Relaxed structures: PbCdTe2

Sheets with different numbers of (0001) layers were taken from layered PbCdTe2, stacked as in the bulk. Indices refer to the conventional cell of the ordered crystal (R3m). Each sheet stands free in vacuum, and its atoms and in-plane lattice relaxed.

PbCdTe2 (R3m), relaxed in r2SCAN+D3(BJ) (VASP):
{"group": "R3m", "cell": {"a": 4.543, "c": 25.682}, "sites": [["Cd", "3a", 0, 0, 0.1231], ["Pb", "3a", 0, 0, 0.004], ["Te", "3a", 0, 0, 0.6114], ["Te", "3a", 0, 0, 0.8191]]}

PbCdTe2 (R3m), relaxed in PBE+D3(BJ) (VASP):
{"group": "R3m", "cell": {"a": 4.54, "c": 25.184}, "sites": [["Cd", "3a", 0, 0, 0.1241], ["Pb", "3a", 0, 0, 0.0028], ["Te", "3a", 0, 0, 0.608], ["Te", "3a", 0, 0, 0.8228]]}

PbCdTe2 (R3m), relaxed in LDA (GPAW):
{"group": "R3m", "cell": {"a": 4.434, "c": 24.575}, "sites": [["Cd", "3a", 0, 0, 0.1225], ["Pb", "3a", 0, 0, 0.0038], ["Te", "3a", 0, 0, 0.6084], ["Te", "3a", 0, 0, 0.823]]}

A sheet of PbCdTe2 (R3m), 1 layer, unstable to distortion according to a learned potential, relaxed in r2SCAN+D3(BJ) (VASP):
4
Lattice="4.5439 0 0 -2.2719 3.9351 0 0 0 18.4095" pbc="T T F"
Te 0 0 6.535
Cd 2.272 1.312 7.276
Pb 2.272 1.312 10.369
Te 0 0 11.898

A sheet of PbCdTe2 (R3m), 1 layer, unstable to distortion according to a learned potential, relaxed in PBE+D3(BJ) (VASP):
4
Lattice="4.5475 0 0 -2.2738 3.9383 0 0 0 18.4095" pbc="T T F"
Te 0 0 6.494
Cd 2.274 1.313 7.274
Pb 2.274 1.313 10.378
Te 0 0 11.932

A sheet of PbCdTe2 (R3m), 1 layer, unstable to distortion according to a learned potential, relaxed in LDA (GPAW):
4
Lattice="4.4449 0 0 -2.2225 3.8494 0 0 0 18.4095" pbc="T T F"
Te 0 0 6.603
Cd 2.222 1.283 7.36
Pb 2.222 1.283 10.301
Te 0 0 11.814

A sheet of PbCdTe2 (R3m), 2 layers, relaxed in r2SCAN+D3(BJ) (VASP):
8
Lattice="4.5472 0 0 -2.2736 3.938 0 0 0 26.8031" pbc="T T F"
Te 0 0 6.432
Cd 2.274 1.313 7.169
Pb 2.274 1.313 10.262
Te 0 0 11.79
Te 2.274 1.313 15.049
Cd 0 2.625 15.784
Pb 0 2.625 18.861
Te 2.274 1.313 20.383

A sheet of PbCdTe2 (R3m), 2 layers, relaxed in PBE+D3(BJ) (VASP):
8
Lattice="4.5495 0 0 -2.2748 3.94 0 0 0 26.8031" pbc="T T F"
Te 0 0 6.474
Cd 2.275 1.313 7.253
Pb 2.275 1.313 10.355
Te 0 0 11.911
Te 2.275 1.313 14.925
Cd 0 2.627 15.703
Pb 0 2.627 18.783
Te 2.275 1.313 20.328

A sheet of PbCdTe2 (R3m), 2 layers, relaxed in LDA (GPAW):
8
Lattice="4.4477 0 0 -2.2239 3.8519 0 0 0 26.8031" pbc="T T F"
Te 0 0 6.696
Cd 2.224 1.284 7.452
Pb 2.224 1.284 10.397
Te 0 0 11.923
Te 2.224 1.284 14.884
Cd 0 2.568 15.672
Pb 0 2.568 18.6
Te 2.224 1.284 20.106
